Relaxed structures: Cu2CoSnS4

In Cu2CoSnS4, one Cu atom in 8 was replaced by Mn or Pb. All runs used one cell of 32 atoms, in which the atoms and the lattice relaxed.

Mn substituting for Cu in Cu2CoSnS4 (I-42m), 1 in 8, spin-polarized, relaxed in r2SCAN (VASP):
32
Lattice="-5.3933 -5.3913 0 5.3934 -5.3914 0 -0.0001 5.3914 10.7966" pbc="T T T"
S 1.324 -6.619 1.352
S 4.069 -4.164 1.352
S -1.264 -4.117 1.421
S 1.264 -1.274 1.421
Mn 0 -8.087 2.712
Cu -2.697 -5.391 2.652
Cu 2.697 -5.391 2.737
Cu 0 -2.696 2.696
S 1.427 -3.953 3.974
S -1.427 -1.438 3.974
S -1.469 -6.762 4.054
S -3.924 -4.021 4.054
Co -2.676 -2.672 5.417
Co 2.676 -2.72 5.417
Sn 0.032 -5.348 5.453
Sn -0.032 -0.044 5.453
S -1.434 -3.947 6.834
S -3.955 -1.432 6.828
S 1.434 -1.445 6.834
S -1.439 1.432 6.828
Cu 0 -2.696 8.117
Cu -2.697 0 8.108
Cu 2.697 0 8.084
Cu 0 2.696 8.084
S 4.135 -1.26 9.344
S 1.259 1.259 9.344
S 1.26 -4.134 9.378
S -1.26 -1.257 9.378
Sn -2.731 -2.675 10.743
Sn -2.662 2.676 10.743
Co -0.023 0.045 10.775
Co 0.023 5.347 10.775

Mn substituting for Cu in Cu2CoSnS4 (I-42m), 1 in 8, spin-polarized, relaxed in PBEsol (VASP):
32
Lattice="-5.3314 -5.3495 0 5.3367 -5.3548 0 -0.0026 5.3521 10.526" pbc="T T T"
S 1.256 -6.543 1.356
S 4.083 -4.164 1.356
S -1.201 -4.121 1.378
S 1.204 -1.231 1.378
Cu -2.664 -5.351 2.568
Cu 0.001 -2.676 2.638
Mn 0.004 -8.028 2.663
Cu 2.67 -5.353 2.67
S -1.48 -6.764 3.911
S -3.849 -3.938 3.911
S 1.466 -3.875 3.875
S -1.463 -1.477 3.875
Sn 0.03 -5.307 5.309
Co -2.678 -2.675 5.267
Co 2.681 -2.677 5.267
Sn -0.028 -0.045 5.309
S -1.473 -3.868 6.662
S -3.875 -1.469 6.658
S 1.475 -1.484 6.662
S -1.459 1.471 6.658
Cu 0.001 -2.676 7.909
Cu -2.667 0.001 7.885
Cu 2.667 -0.001 7.888
Cu -0.001 2.676 7.906
S 1.213 -4.148 9.128
S -1.21 -1.205 9.128
S 4.135 -1.201 9.123
S 1.199 1.198 9.123
Sn -2.689 -2.665 10.484
Co -5.313 -0.009 10.52
Co -0.021 0.012 10.52
Sn -2.645 2.668 10.484

Pb substituting for Cu in Cu2CoSnS4 (I-42m), 1 in 8, spin-polarized, relaxed in r2SCAN (VASP):
{"group": "I-4", "cell": {"a": 7.681, "c": 21.961}, "sites": [["Co", "8g", 0.2387, 0.7549, 0.8708], ["Cu", "2a", 0, 0, 0], ["Cu", "2c", 0, 0.5, 0.25], ["Cu", "2d", 0, 0.5, 0.75], ["Cu", "4e", 0, 0, 0.2557], ["Cu", "4f", 0, 0.5, 0.5029], ["Pb", "2b", 0, 0, 0.5], ["S", "8g", 0.0133, 0.7125, 0.4266], ["S", "8g", 0.0146, 0.7513, 0.9404], ["S", "8g", 0.015, 0.2539, 0.6899], ["S", "8g", 0.0185, 0.2428, 0.1963], ["Sn", "8g", 0.2379, 0.242, 0.8691]]}

Pb substituting for Cu in Cu2CoSnS4 (I-42m), 1 in 8, spin-polarized, relaxed in PBEsol (VASP):
{"group": "I-4", "cell": {"a": 7.622, "c": 21.355}, "sites": [["Co", "8g", 0.2434, 0.7536, 0.3711], ["Cu", "2b", 0, 0, 0.5], ["Cu", "2c", 0, 0.5, 0.25], ["Cu", "2d", 0, 0.5, 0.75], ["Cu", "4e", 0, 0, 0.2452], ["Cu", "4f", 0, 0.5, 0.0047], ["Pb", "2a", 0, 0, 0], ["S", "8g", 0.0218, 0.7102, 0.9277], ["S", "8g", 0.0246, 0.2533, 0.1904], ["S", "8g", 0.0255, 0.7529, 0.4404], ["S", "8g", 0.0278, 0.2441, 0.6957], ["Sn", "8g", 0.2361, 0.2427, 0.3691]]}
